LiCr3Al8O17 (Cm)

The starting structure is that of NaAl11O17 (R3m), with the Al on one of its sites replaced by Cr, and Na replaced by Li.

Method
VASP relaxed the atoms and the lattice in PBE+U, with PBE PAW potentials (Li_sv, O, Al, Cr_pv), a 520 eV cutoff, Gaussian smearing of 0.05 eV, U = 3.7 eV on Cr d and 5×5×5 k-points along the computed cell's own vectors. r2SCAN was run once at that geometry, with no U, from the same starting spins. Its potential for Cr has the 3p shell in the core. The spins are collinear and spin–orbit coupling is left out, so no moment has an orbital part. An atom's moment is the part within a sphere round it, so the atoms' moments needn't add up to the cell's. In a test, such moments on V to Ni lay typically 0.2 to 0.4 μB from measured ordered moments. In a test, a search of spin orders like the one below ended with antiparallel spins for three in four known antiferromagnets, and with parallel ones for seven in eight ferromagnets.

Computing times, on virtual CPUs of a shared server
Method | k-points | Work | Runs | Total CPU time
PBE+U (VASP) | 5×5×5 | 1 cell of 29 atoms, relaxed | 5 | 4.3 h
r2SCAN (VASP) | 5×5×5 | 1 cell of 29 atoms, fixed geometry | 1 | 2 h
A total includes any relaxation, mostly from another method's geometry, and further runs for band edges, spin states, other properties or references, whose cells and meshes can differ.

The relaxed crystal lies within 0.1 Å of the higher symmetry R3m. In a test of crystals so near a higher symmetry, about one in twenty had stopped over 1 meV per atom short of its minimum. The PBE+U formation energy is against the pure elements, each relaxed by the same method but with no U on Cr. It includes the fitted corrections of Wang et al. (2021) that the Materials Project uses: −0.687 eV for each O and −1.999 eV for each Cr. In a test on known compounds, such values lay typically 0.05 eV per atom from measured enthalpies, and over 0.18 in one case of ten. It doesn't show whether the crystal is stable against other compounds.

Structure
The crystal is monoclinic, Cm (No. 8), with a = 9.889 Å, b = 5.734 Å, c = 12.076 Å, β = 105.8°. These and the sites are of the conventional cell, and the computed one has 29 atoms.

Element | Site | Position | Spin moment in PBE+U (μB) | Spin moment in r2SCAN (μB)
Li | 2a | 0.1967, 0, 0.5900 | 0.00 | 0.00
O | 2a | 0.7032, 0, 0.1095 | 0.00 | 0.00
O | 2a | 0.9023, 0, 0.7070 | −0.01 | 0.01
O | 4b | 0.4543, 0.2658, 0.0964 | 0.00 | 0.00
O | 2a | 0.8085, 0, 0.9024 | −0.01 | 0.00
O | 4b | 0.1503, 0.2452, 0.6952 | 0.00 | 0.00
O | 2a | 0.5929, 0, 0.2820 | 0.00 | 0.00
O | 2a | 0.4959, 0, 0.4919 | 0.00 | 0.00
O | 4b | 0.0479, 0.2389, 0.9024 | 0.00 | 0.00
O | 4b | 0.3437, 0.2494, 0.2822 | 0.00 | 0.00
O | 2a | 0.3954, 0, 0.6963 | −0.01 | 0.01
O | 2a | 0.1884, 0, 0.0965 | 0.00 | 0.00
O | 2a | 0.2997, 0, 0.8969 | 0.00 | 0.01
O | 2a | 0.0922, 0, 0.2779 | 0.00 | 0.00
Al | 2a | 0.9023, 0, 0.2133 | 0.00 | 0.00
Al | 2a | 0.0014, 0, 0.0034 | 0.00 | 0.00
Al | 4b | 0.1543, 0.2521, 0.2129 | 0.00 | 0.00
Al | 2a | 0.5459, 0, 0.6372 | 0.00 | 0.00
Al | 2a | 0.4476, 0, 0.3454 | 0.00 | 0.00
Al | 2a | 0.6520, 0, 0.9548 | 0.00 | 0.00
Al | 2a | 0.3523, 0, 0.0560 | 0.00 | 0.00
Cr | 4b | 0.3477, 0.2496, 0.7920 | 2.90 | 2.83
Cr | 2a | 0.0988, 0, 0.7922 | −2.87 | −2.79

Results
Property | Method and value
Net spin moment of the 29-atom cell | PBE+U gives 3.00 μB, r2SCAN gives 3.00 μB
Formation energy | PBE+U gives −3.065 eV/atom
Volume | PBE+U gives 11.36 Å³ per atom

In PBE+U the state given has antiparallel spins that don't cancel, and a gap at the computed k-points. Its spins started with sizes of 4 μB on Cr. The crystal was first relaxed from a start with parallel spins, and one other pattern of signs was then tried at that geometry. That lay 27 meV per atom of Cr below the first state, so it was relaxed in its turn and is the one given. The first had parallel spins, with a net moment of 9.00 μB for this cell. An order that wasn't tried may lie lower. The relaxation kept the symmetry of the atoms and their starting spins. Any distortions of under 0.02 Å were then averaged out. The crystal started in the space group R3m and ended in Cm. That change may belong to this one state at 0 K, and need not be seen in a sample.